Relaxed structures: CdZnSe2

In CdZnSe2, every Zn atom was replaced by Hg or Pb. Each began in the structure of CdZnSe2, and the atoms and the lattice relaxed within its symmetry.

CdPbSe2 (P-4m2), unstable to distortion according to a learned potential, relaxed in LDA (Quantum ESPRESSO):
{"group": "P-4m2", "cell": {"a": 4.424, "c": 6.558}, "sites": [["Cd", "1a", 0, 0, 0], ["Pb", "1c", 0.5, 0.5, 0.5], ["Se", "2g", 0, 0.5, 0.2155]]}
